Relaxed structures: SiO2

One point defect at a time was put into SiO2: Si vacancy; O interstitial; Cu interstitial. The perfect cell has 27 atoms. Its lattice was held, and the atoms relaxed.

A neutral O interstitial in SiO2 (P3221), 27-atom cell, relaxed in PBEsol (VASP):
28
Lattice="4.9584 0 5.4527 -2.4792 4.2941 5.4527 -2.4792 -4.2941 5.4527" pbc="T T T"
Si 2.357 -0.048 3.591
O 1.45 1.081 4.318
O -1.76 -0.646 4.841
Si -1.019 -2.019 5.257
O -1.98 -3.143 6.022
O 0.299 -1.671 6.124
O -2.175 2.451 6.081
O 0.36 1.846 6.575
Si -1.117 1.976 7.214
O -2.21 -2.386 7.263
Si 1.246 -2.217 7.325
O -1.511 0.484 7.742
O 0.763 -3.673 7.852
O 2.945 0.766 8.059
O -1.064 3.085 8.409
O -3.73 -0.962 8.536
O 1.215 -1.181 8.575
Si -2.494 0.024 8.952
Si 2.139 -0.024 9.227
O -3.18 1.418 9.389
O 1.162 1.014 9.979
O -1.621 -0.651 10.14
O 0.861 3.618 10.17
Si -1.1 -2.013 10.852
Si 1.273 2.284 10.982
O 0.353 -1.747 11.555
O 0.284 1.991 12.229
Si 1.114 -2.177 12.918

A neutral Cu interstitial in SiO2 (P3221), 27-atom cell, spin-polarized, relaxed in PBEsol (VASP):
28
Lattice="4.9584 0 5.4527 -2.4792 4.2941 5.4527 -2.4792 -4.2941 5.4527" pbc="T T T"
Si 2.287 -0.057 3.683
O 1.257 0.949 4.416
O -1.53 -0.532 4.717
Si -1.143 -1.965 5.375
O 0.322 -1.862 6.068
O -2.226 2.343 6.114
O -2.221 -2.334 6.518
O 0.313 1.654 6.642
Si 1.35 -2.4 7.208
Si -1.139 1.972 7.261
O 3.391 0.682 7.807
O 0.798 -3.659 8.043
O -1.637 0.612 8.067
O 1.613 -1.16 8.271
O -3.675 -1.07 8.387
O -1.113 3.148 8.372
Cu -0.36 -0.878 8.749
Si 2.501 0.031 8.973
Si -2.72 -0.021 9.171
O 1.434 1.079 9.609
O -3.647 1.246 9.622
O 0.759 3.539 10.26
O -2.207 -0.614 10.624
Si -1.263 -1.998 10.83
Si 1.304 2.135 10.848
O 0.193 -1.694 11.529
O 0.268 1.519 11.941
Si 1.274 -2.159 12.635
